Relaxed structures: Zr3Ti4PdSi8

The amount of Sc in Zr3Ti4PdSi8 was varied, by putting it in place of one Ti atom (site 1 of 4) in cells of 32 and 16 atoms. In each cell the atoms and the lattice relaxed.

Sc substituting for Ti (site 1 of 4) in Zr3Ti4PdSi8 (Pm), 12.5% Sc, relaxed in PBE (VASP):
32
Lattice="0 -7.4133 0 8.5961 0 -0.0834 -2.3116 3.7066 8.2118" pbc="T T T"
Zr 7.282 -3.707 0.126
Zr 7.265 0 0.14
Ti 3.731 -3.707 1.187
Sc 3.711 0 1.21
Si 5.63 -5.543 1.273
Si 5.63 -1.871 1.273
Si 0.909 -3.707 1.697
Si 0.906 0 1.703
Si 2.262 -5.513 2.503
Si 2.262 -1.9 2.503
Si 6.088 -3.707 2.728
Si 6.095 0 2.749
Ti -0.606 -5.559 2.844
Ti -0.606 -1.855 2.844
Ti 4.562 -5.539 3.797
Ti 4.562 -1.874 3.797
Pd 1.881 0 4.17
Pd 1.745 -3.707 4.283
Zr 6.861 -3.707 5.241
Zr 6.84 0 5.263
Si 0.288 -1.818 5.364
Si 0.288 1.818 5.364
Si 4.026 -3.707 5.599
Si 4.036 0 5.581
Si 5.392 -1.86 6.461
Si 5.392 1.86 6.461
Si 0.509 -3.707 6.934
Zr 2.532 -1.841 6.898
Zr 2.532 1.841 6.898
Si 0.506 0 7.021
Ti -0.979 -1.862 8.072
Ti -0.979 1.862 8.072

Sc substituting for Ti (site 1 of 4) in Zr3Ti4PdSi8 (Pm), 25% Sc, relaxed in PBE (VASP):
16
Lattice="0 3.7118 0 -2.3244 0 8.2271 8.6587 0 -0.0792" pbc="T T T"
Zr 7.336 0 0.134
Sc 3.735 0 1.228
Si 5.704 1.856 1.275
Si 0.894 0 1.704
Si 2.226 1.856 2.545
Si 6.152 0 2.751
Ti -0.621 1.856 2.855
Ti 4.608 1.856 3.806
Pd 1.839 0 4.235
Zr 6.909 0 5.264
Si 0.288 1.856 5.37
Si 4.074 0 5.599
Si 5.443 1.856 6.471
Zr 2.565 1.856 6.889
Si 0.517 0 6.968
Ti -0.992 1.856 8.086
